Hexagonal ZrAuZn4 from first principles

The starting structure is a calculated one from the Alexandria database (agm005782079).

Our DFT code relaxed the cell in r2SCAN, with our DFT code's soft PAW datasets, plane waves to 500 eV, Gaussian smearing of 0.1 eV. A copy was also relaxed with PBEsol (our DFT code).

Computing times, on virtual CPUs of a shared AMD EPYC server
Method | k-points | One run
r2SCAN (our DFT code) | 11×11×7 | 32 s on 1 CPU
PBEsol (our DFT code) | 11×11×7 | 24 s on 1 CPU
r2SCAN+SOC (our DFT code) | 11×11×7 | 76 s on 1 CPU
rMS-RPBEl (VASP) | 11×11×7 | not given
HSE06 (our DFT code) | 9×9×6 | 37 s on 6 CPUs
One run is the wall time to compute the 6-atom cell from scratch, at fixed geometry with those k-points, plus any analysis of its bands, orbitals and charges, which differs between methods.

The plasma energy is the unscreened one, from the bands' slopes on the Fermi surface, which was sampled on a fine grid of its own, and not on the k-mesh. It is not the plasmon's energy, which is shifted by transitions between bands. Among metals that have been measured, Drude fits to optical data mostly come within 10% of such values for simple and noble metals. They are up to about 40% lower for transition metals and their compounds, and lower still for strongly correlated ones. The mean over directions is a root mean square. Spin-orbit coupling can matter with Au: in tests on metals with 5d elements, it lowered the plasma energy by 5% typically and 17% at most. The product ρλ of resistivity and mean free path follows from the Fermi surface alone, which was sampled on a fine grid of its own, and not on the k-mesh. It assumes one mean free path λ for all electrons, and gives neither ρ nor λ by itself. The smaller it is, the less resistivity a thin film's or wire's surfaces add. As a guide to real films it is rough: among metals that have been measured, fits to resistivity against thickness match it for some, and are larger for most, at times tenfold. The mean over directions is a harmonic one, and can be far from the value in any one direction: here the values in the basal plane and along c differ by a factor of up to 1.7. Spin-orbit coupling can matter with Au: in tests on W and Pt, it raised ρλ by 10 to 25%.

Formation energy (eV/atom): r2SCAN gives −0.299, PBEsol gives −0.295
Volume per atom (Å³): r2SCAN gives 15.96, PBEsol gives 15.62
Drude plasma energy (mean over directions), in eV: r2SCAN gives 5.36, PBEsol gives 5.25
Resistivity times mean free path, ρλ (mean over directions), in 10⁻¹⁶ Ω m²: r2SCAN gives 12.1, PBEsol gives 12.0

It has no band gap in r2SCAN, and the states at the Fermi level are mainly Zr d and Zn p. It has none in HSE06 either.

At 0 K, PBEsol finds an imaginary vibration in a supercell of 192 atoms, which may only come from too few k-points, though PBEsol in the program VASP finds no imaginary vibration at the zone centre.

The crystal is hexagonal (P6/mmm). Its primitive cell in POSCAR format:
ZrAuZn4
1.0
4.2831 0 0
-2.1416 3.7093 0
0 0 6.0261
Zn Zr Au
4 1 1
Direct
0.3333 0.6667 0.2582
0.6667 0.3333 0.7418
0.6667 0.3333 0.2582
0.3333 0.6667 0.7418
0 0 0
0 0 0.5